RuCuIr2 (Fm-3m)

RuCuIr2 was modelled from RuCuAl2 (Fm-3m) by replacing Al by Ir.

We optimised the atoms and lattice with plane-wave r2SCAN in VASP, keeping the symmetry. For comparison we relaxed it with PBEsol (Quantum ESPRESSO) and MS-B86bl (VASP).

Computing times, on virtual CPUs of a shared Intel Xeon server
Method | k-points | One run
r2SCAN (VASP) | 10×10×10 | not given
PBEsol (Quantum ESPRESSO) | 10×10×10 | 3 min on 2 CPUs
r2SCAN+SOC (VASP) | 10×10×10 | not given
MS-B86bl (VASP) | 10×10×10 | not given
SCAN (VASP) | 10×10×10 | not given
One run is the wall time to compute the 4-atom cell from scratch, at fixed geometry with those k-points, plus any analysis of its bands, orbitals and charges, which differs between methods.

A machine-learned potential finds that this structure, once disturbed, distorts and gains at least 271 meV per atom. r2SCAN tends to overstate a metal's moments. MS-B86bl is a meta-GGA “made simple”, meant for molecules on metals. The density of states is a broadened average over interpolated bands, and can be 20% or more from the value at the Fermi level itself. Bulk RuCuIr2 was computed with parallel spins. At its relaxed geometry under PBEsol, one antiparallel start ends about 25 meV per magnetic atom higher, and no other order was tried. That test may not hold for r2SCAN, which finds much larger moments.

Formation energy (eV/atom): r2SCAN gives 0.318, PBEsol gives 0.439, MS-B86bl gives 0.424
Spin moment per atom (μB): r2SCAN gives 0.78, PBEsol gives 0.40, MS-B86bl gives 0.61
Volume per atom (Å³): r2SCAN gives 14.01, PBEsol gives 13.56, MS-B86bl gives 13.70
Density of states at E_F (states/eV per atom): r2SCAN gives 0.64, PBEsol gives 1.43, MS-B86bl gives 1.14

It has no band gap in r2SCAN, and the states at the Fermi level are mainly Ir d and Ru d. In VASP, PBEsol gives a spin moment per atom of 0.35 μB (while in Quantum ESPRESSO it gives 0.40 μB). SCAN in the program VASP disagrees on the spin moment per atom, giving 0.00 μB. LDA in the program VASP disagrees on the spin moment per atom, giving 0.14 μB.

At 0 K, PBEsol finds it unstable against strain. In r2SCAN it is unstable against its elements.

The crystal is cubic (Fm-3m). Its primitive cell in fractional coordinates:
a, b, c = 4.295, 4.295, 4.295 Å; α, β, γ = 60°, 60°, 60°
Ir 0.25 0.25 0.25
Ir 0.75 0.75 0.75
Cu 0.5 0.5 0.5
Ru 0 0 0